Trigonal MoCo3Si4 from first principles

The starting structure is that of CoSi (P2_13), with 1/4 of the Co replaced by Mo in one ordered arrangement.

Our DFT code relaxed the cell in r2SCAN, with our DFT code's soft PAW datasets, plane waves to 500 eV, Gaussian smearing of 0.1 eV. A copy was also relaxed with PBEsol (VASP) and the machine-learned potential PET-OMat-S.

Computing times, on virtual CPUs of a shared Intel Xeon server
Method | k-points | One run
r2SCAN (our DFT code) | 9×9×9 | 3.1 min on 4 CPUs
r2SCAN (GPAW) | 9×9×9 | not given
PBEsol (VASP) | 9×9×9 | not given
OFR2 (VASP) | 9×9×9 | not given
PET-OMat-S | n/a | under 1 s on 1 CPU
One run is the wall time to compute the 8-atom cell from scratch, at fixed geometry with those k-points, plus any analysis of its bands, orbitals and charges, which differs between methods.

The properties listed below are for a state with no moment on Co. The density of states is a broadened average over interpolated bands, and can be 20% or more from the value at the Fermi level itself. The k-mesh alone can make changes of about 3% in the density of states, so its trend here is hardly resolved.

Method | Formation energy (eV/atom) | Volume per atom (Å³) | Bulk modulus (GPa) | Density of states at E_F (states/eV per atom)
r2SCAN | −0.306 | 11.76 | n/a | 0.69
PBEsol | −0.520 | 11.71 | n/a | 0.75
PET-OMat-S | −0.427 | 12.09 | 184 | n/a

It has no band gap in r2SCAN, and the states at the Fermi level are mainly Co d. The tight-binding model GFN1-xTB disagrees on the volume per atom, giving 13.06 Å³.

At 0 K, PET-OMat-S finds no imaginary vibration in a supercell of 64 atoms.

The crystal is trigonal (R3). Its primitive cell in POSCAR format:
MoCo3Si4
1.0
0 3.6812 2.6716
-3.188 -1.8406 2.6716
3.188 -1.8406 2.6716
Si Co Mo
4 3 1
Direct
0.1692 0.3511 0.6471
0.3511 0.6471 0.1692
0.6471 0.1692 0.3511
0.8339 0.8339 0.8339
0.8547 0.6376 0.3714
0.6376 0.3714 0.8547
0.3714 0.8547 0.6376
0.135 0.135 0.135